Relaxed structures: Fe7Ni

One point defect at a time was put into Fe7Ni: Fe vacancy (site 2 of 4); Fe vacancy (site 3 of 4). The perfect cell has 32 atoms. Its lattice was held, and the atoms relaxed.

A neutral Fe vacancy (site 2 of 4) in Fe7Ni (R-3m), 32-atom cell, spin-polarized, relaxed in r2SCAN:
{"group": "R3m", "cell": {"a": 8.075, "c": 19.742}, "sites": [["Fe", "3a", 0, 0, 0.1294], ["Fe", "3a", 0, 0, 0.3708], ["Fe", "3a", 0, 0, 0.5004], ["Fe", "3a", 0, 0, 0.6244], ["Fe", "3a", 0, 0, 0.7502], ["Fe", "3a", 0, 0, 0.8764], ["Fe", "9b", 0.0011, 0.5005, 0.1251], ["Fe", "9b", 0.0042, 0.5021, 0.4989], ["Fe", "9b", 0.0118, 0.5059, 0.8766], ["Fe", "9b", 0.1668, 0.3336, 0.583], ["Fe", "9b", 0.1672, 0.3343, 0.0838], ["Fe", "9b", 0.1684, 0.3367, 0.7078], ["Fe", "9b", 0.1738, 0.3477, 0.9564], ["Ni", "3a", 0, 0, 0.9999], ["Ni", "9b", 0.1688, 0.3377, 0.3343]]}

A neutral Fe vacancy (site 2 of 4) in Fe7Ni (R-3m), 32-atom cell, spin-polarized, relaxed in PBEsol:
{"group": "R3m", "cell": {"a": 7.923, "c": 19.423}, "sites": [["Fe", "3a", 0, 0, 0.1296], ["Fe", "3a", 0, 0, 0.3722], ["Fe", "3a", 0, 0, 0.4999], ["Fe", "3a", 0, 0, 0.6237], ["Fe", "3a", 0, 0, 0.7494], ["Fe", "3a", 0, 0, 0.8749], ["Fe", "9b", 0.0006, 0.5003, 0.7492], ["Fe", "9b", 0.0013, 0.5006, 0.1259], ["Fe", "9b", 0.0028, 0.5014, 0.4993], ["Fe", "9b", 0.0078, 0.5039, 0.8755], ["Fe", "9b", 0.1672, 0.3344, 0.5843], ["Fe", "9b", 0.1677, 0.3354, 0.709], ["Fe", "9b", 0.1735, 0.347, 0.9557], ["Ni", "3a", 0, 0, 0.9996], ["Ni", "9b", 0.1688, 0.3375, 0.3343]]}

A neutral Fe vacancy (site 3 of 4) in Fe7Ni (R-3m), 32-atom cell, spin-polarized, relaxed in r2SCAN:
{"group": "R3m", "cell": {"a": 8.075, "c": 19.742}, "sites": [["Fe", "3a", 0, 0, 0.0037], ["Fe", "3a", 0, 0, 0.2449], ["Fe", "3a", 0, 0, 0.3756], ["Fe", "3a", 0, 0, 0.6248], ["Fe", "3a", 0, 0, 0.75], ["Fe", "3a", 0, 0, 0.8748], ["Fe", "9b", 0.0008, 0.5004, 0.1245], ["Fe", "9b", 0.0036, 0.5018, 0.0001], ["Fe", "9b", 0.0051, 0.5025, 0.3751], ["Fe", "9b", 0.0183, 0.5091, 0.7507], ["Fe", "9b", 0.1667, 0.3335, 0.2084], ["Fe", "9b", 0.1668, 0.3336, 0.5838], ["Fe", "9b", 0.1672, 0.3344, 0.9583], ["Ni", "3a", 0, 0, 0.4995], ["Ni", "9b", 0.0017, 0.5008, 0.5]]}

A neutral Fe vacancy (site 3 of 4) in Fe7Ni (R-3m), 32-atom cell, spin-polarized, relaxed in PBEsol:
{"group": "R3m", "cell": {"a": 7.923, "c": 19.423}, "sites": [["Fe", "3a", 0, 0, 0.1262], ["Fe", "3a", 0, 0, 0.2508], ["Fe", "3a", 0, 0, 0.3747], ["Fe", "3a", 0, 0, 0.5008], ["Fe", "3a", 0, 0, 0.7457], ["Fe", "3a", 0, 0, 0.875], ["Fe", "9b", 0.0002, 0.5001, 0.3758], ["Fe", "9b", 0.0004, 0.5002, 0.8743], ["Fe", "9b", 0.0014, 0.5007, 0.6237], ["Fe", "9b", 0.0014, 0.5007, 0.5001], ["Fe", "9b", 0.0113, 0.5056, 0.2517], ["Fe", "9b", 0.1667, 0.3334, 0.0829], ["Fe", "9b", 0.1671, 0.3342, 0.4589], ["Ni", "3a", 0, 0, 0.0008], ["Ni", "9b", 0.1683, 0.3367, 0.3331]]}
